Relaxed structures: MgYPt4Al2

The outermost plane of Mg on both faces of a (11-20) film of MgYPt4Al2 was replaced by Li, Zn or Cd. The film has 32 atoms in its cell. They relaxed, at the in-plane lattice that an earlier step gave it.

A (11-20) film of MgYPt4Al2, about 9 Å thick (on the ordered crystal's own axes), relaxed in PBEsol:
32
Lattice="8.7277 0 0 -2.1071 7.1224 0 0 0 19.4326" pbc="T T F"
Mg 4.364 0 6.109
Pt 4.582 2.713 6.542
Pt 2.039 4.41 6.542
Pt 6.794 0.746 6.604
Al 2.059 1.856 6.555
Al 4.561 5.266 6.555
Pt -0.174 6.376 6.604
Y -1.054 3.561 6.7
Y 0 0 8.644
Al 5.719 1.744 8.63
Mg 3.31 3.561 8.621
Al 0.901 5.378 8.63
Pt 3.184 0.891 8.656
Pt 0.875 2.768 8.663
Pt 5.745 4.355 8.663
Pt 3.436 6.232 8.656
Mg 4.364 0 10.811
Pt 6.799 0.793 10.77
Al 1.955 1.817 10.803
Pt 4.49 2.671 10.777
Y -1.054 3.561 10.789
Pt 2.131 4.452 10.777
Al 4.666 5.305 10.803
Pt -0.178 6.329 10.77
Y 0 0 12.733
Pt 0.88 2.815 12.828
Pt 5.741 4.308 12.828
Pt 3.092 0.849 12.891
Al 5.615 1.705 12.878
Al 1.006 5.417 12.878
Pt 3.528 6.274 12.891
Mg 3.31 3.561 13.324

A (11-20) film of MgYPt4Al2, about 9 Å thick (on the ordered crystal's own axes), relaxed in r2SCAN:
32
Lattice="8.7277 0 0 -2.1071 7.1224 0 0 0 19.4326" pbc="T T F"
Mg 4.364 0 6.116
Al 2.067 1.858 6.547
Pt 4.573 2.716 6.519
Pt 2.048 4.407 6.519
Al 4.553 5.265 6.547
Pt 6.79 0.739 6.569
Pt -0.169 6.383 6.569
Y -1.054 3.561 6.664
Y 0 0 8.633
Al 5.713 1.733 8.61
Mg 3.31 3.561 8.612
Al 0.908 5.389 8.61
Pt 3.189 0.897 8.657
Pt 0.884 2.775 8.66
Pt 5.737 4.347 8.66
Pt 3.431 6.226 8.657
Mg 4.364 0 10.821
Pt 6.79 0.786 10.773
Al 1.961 1.828 10.823
Pt 4.485 2.665 10.775
Y -1.054 3.561 10.799
Pt 2.136 4.458 10.775
Al 4.659 5.295 10.823
Pt -0.17 6.336 10.773
Y 0 0 12.769
Pt 3.101 0.846 12.913
Al 5.607 1.703 12.885
Pt 0.885 2.822 12.864
Pt 5.736 4.301 12.864
Al 1.014 5.419 12.885
Pt 3.519 6.277 12.913
Mg 3.31 3.561 13.317

A (11-20) film of MgYPt4Al2, about 9 Å thick (on the ordered crystal's own axes), with Li for the outermost Mg, relaxed in PBEsol:
32
Lattice="8.7277 0 0 -2.1071 7.1224 0 0 0 20.2051" pbc="T T F"
Li 4.364 0 6.421
Al 2.101 1.853 6.946
Pt 4.577 2.73 6.945
Pt 2.043 4.393 6.945
Al 4.52 5.27 6.946
Pt 6.685 0.767 7.015
Pt -0.065 6.355 7.015
Y -1.054 3.561 7.111
Y 0 0 8.923
Pt 3.184 0.875 9.029
Al 5.693 1.771 9.045
Mg 3.31 3.561 9.021
Al 0.927 5.351 9.045
Pt 3.436 6.248 9.029
Pt 0.858 2.748 9.058
Pt 5.762 4.374 9.058
Pt 6.816 0.813 11.147
Pt -0.195 6.309 11.147
Mg 4.364 0 11.184
Al 1.981 1.79 11.16
Pt 4.49 2.686 11.176
Pt 2.131 4.436 11.176
Al 4.64 5.332 11.16
Y -1.054 3.561 11.282
Y 0 0 13.095
Pt 0.989 2.794 13.19
Pt 5.632 4.328 13.19
Pt 3.097 0.831 13.26
Al 5.573 1.709 13.259
Al 1.047 5.414 13.259
Pt 3.524 6.291 13.26
Li 3.31 3.561 13.784

A (11-20) film of MgYPt4Al2, about 9 Å thick (on the ordered crystal's own axes), with Li for the outermost Mg, relaxed in r2SCAN:
32
Lattice="8.7277 0 0 -2.1071 7.1224 0 0 0 20.2051" pbc="T T F"
Li 4.364 0 6.305
Al 2.114 1.856 6.938
Pt 4.569 2.73 6.921
Pt 2.051 4.392 6.921
Al 4.507 5.266 6.938
Pt 6.657 0.757 6.989
Pt -0.037 6.365 6.989
Y -1.054 3.561 7.076
Y 0 0 8.905
Pt 3.187 0.88 9.034
Al 5.684 1.764 9.033
Mg 3.31 3.561 9.01
Al 0.937 5.359 9.033
Pt 3.434 6.242 9.034
Pt 0.865 2.754 9.051
Pt 5.756 4.369 9.051
Mg 4.364 0 11.195
Pt 6.809 0.807 11.154
Al 1.99 1.798 11.172
Pt 4.487 2.681 11.171
Pt 2.133 4.441 11.171
Al 4.63 5.325 11.172
Pt -0.189 6.315 11.154
Y -1.054 3.561 11.3
Y 0 0 13.129
Pt 1.017 2.804 13.216
Pt 5.604 4.318 13.216
Pt 3.105 0.831 13.284
Al 5.561 1.705 13.267
Al 1.06 5.418 13.267
Pt 3.516 6.292 13.284
Li 3.31 3.561 13.9

A (11-20) film of MgYPt4Al2, about 9 Å thick (on the ordered crystal's own axes), with Zn for the outermost Mg, relaxed in PBEsol:
32
Lattice="8.7277 0 0 -2.1071 7.1224 0 0 0 20.2051" pbc="T T F"
Zn 4.364 0 6.675
Al 2.106 1.86 6.934
Pt 4.599 2.679 6.915
Pt 2.022 4.443 6.915
Al 4.515 5.262 6.934
Pt 6.73 0.736 6.986
Pt -0.11 6.387 6.986
Y -1.054 3.561 7.073
Y 0 0 9
Al 5.744 1.751 9.036
Pt 0.873 2.771 9.028
Mg 3.31 3.561 8.977
Pt 5.748 4.352 9.028
Al 0.876 5.372 9.036
Pt 3.186 0.896 9.072
Pt 3.434 6.226 9.072
Pt 4.488 2.665 11.133
Pt 2.133 4.458 11.133
Mg 4.364 0 11.228
Pt 6.802 0.791 11.177
Al 1.93 1.811 11.169
Y -1.054 3.561 11.205
Al 4.691 5.312 11.169
Pt -0.181 6.332 11.177
Y 0 0 13.132
Pt 0.944 2.825 13.219
Pt 5.677 4.297 13.219
Pt 3.075 0.882 13.29
Al 5.568 1.701 13.271
Al 1.052 5.421 13.271
Pt 3.545 6.241 13.29
Zn 3.31 3.561 13.531

A (11-20) film of MgYPt4Al2, about 9 Å thick (on the ordered crystal's own axes), with Zn for the outermost Mg, relaxed in r2SCAN:
32
Lattice="8.7277 0 0 -2.1071 7.1224 0 0 0 20.2051" pbc="T T F"
Zn 4.364 0 6.64
Al 2.112 1.859 6.927
Pt 4.589 2.687 6.889
Pt 2.032 4.435 6.889
Al 4.509 5.263 6.927
Pt 6.725 0.732 6.956
Y -1.054 3.561 7.042
Pt -0.105 6.391 6.956
Y 0 0 8.993
Al 5.733 1.742 9.018
Pt 0.884 2.777 9.026
Mg 3.31 3.561 8.967
Pt 5.737 4.346 9.026
Al 0.887 5.38 9.018
Pt 3.193 0.901 9.071
Pt 3.427 6.222 9.071
Pt 4.481 2.661 11.134
Pt 2.14 4.462 11.134
Mg 4.364 0 11.238
Pt 6.791 0.785 11.179
Al 1.941 1.819 11.187
Y -1.054 3.561 11.213
Al 4.68 5.303 11.187
Pt -0.17 6.338 11.179
Y 0 0 13.163
Pt 0.949 2.83 13.249
Pt 5.672 4.293 13.249
Pt 3.086 0.874 13.316
Al 5.562 1.702 13.278
Al 1.059 5.42 13.278
Pt 3.535 6.248 13.316
Zn 3.31 3.561 13.565

A (11-20) film of MgYPt4Al2, about 9 Å thick (on the ordered crystal's own axes), with Cd for the outermost Mg, relaxed in PBEsol:
32
Lattice="8.7277 0 0 -2.1071 7.1224 0 0 0 20.2051" pbc="T T F"
Cd 4.364 0 6.057
Al 2.125 1.854 6.94
Pt 4.627 2.706 6.895
Pt 1.993 4.416 6.895
Al 4.495 5.269 6.94
Pt 6.745 0.743 7.03
Pt -0.124 6.38 7.03
Y -1.054 3.561 7.088
Y 0 0 9.033
Al 5.717 1.753 9.043
Pt 0.88 2.764 9.019
Mg 3.31 3.561 8.965
Pt 5.74 4.358 9.019
Al 0.903 5.369 9.043
Pt 3.191 0.885 9.068
Pt 3.429 6.238 9.068
Pt 4.483 2.676 11.137
Pt 2.138 4.446 11.137
Mg 4.364 0 11.24
Pt 6.794 0.797 11.186
Al 1.957 1.808 11.162
Y -1.054 3.561 11.172
Al 4.664 5.315 11.162
Pt -0.173 6.325 11.186
Y 0 0 13.117
Pt 0.929 2.818 13.175
Pt 5.692 4.304 13.175
Pt 3.047 0.855 13.31
Al 5.549 1.707 13.265
Al 1.072 5.415 13.265
Pt 3.574 6.267 13.31
Cd 3.31 3.561 14.149

A (11-20) film of MgYPt4Al2, about 9 Å thick (on the ordered crystal's own axes), with Cd for the outermost Mg, relaxed in r2SCAN:
32
Lattice="8.7277 0 0 -2.1071 7.1224 0 0 0 20.2051" pbc="T T F"
Cd 4.364 0 5.735
Pt 4.607 2.707 6.846
Pt 2.013 4.416 6.846
Al 2.15 1.86 6.934
Al 4.471 5.263 6.934
Pt 6.621 0.723 7.008
Pt 0 6.4 7.008
Y -1.054 3.561 7.068
Mg 3.31 3.561 8.941
Y 0 0 8.97
Al 5.694 1.755 9.04
Pt 0.878 2.767 9.012
Pt 5.743 4.355 9.012
Al 0.927 5.367 9.04
Pt 3.194 0.89 9.081
Pt 3.426 6.233 9.081
Pt 4.48 2.672 11.124
Pt 2.141 4.451 11.124
Pt 6.797 0.794 11.193
Al 1.98 1.806 11.165
Y -1.054 3.561 11.235
Al 4.64 5.316 11.165
Pt -0.176 6.328 11.193
Mg 4.364 0 11.264
Y 0 0 13.137
Pt 1.054 2.839 13.197
Pt 5.567 4.284 13.197
Al 5.524 1.701 13.272
Al 1.096 5.421 13.272
Pt 3.067 0.854 13.359
Pt 3.554 6.268 13.359
Cd 3.31 3.561 14.47
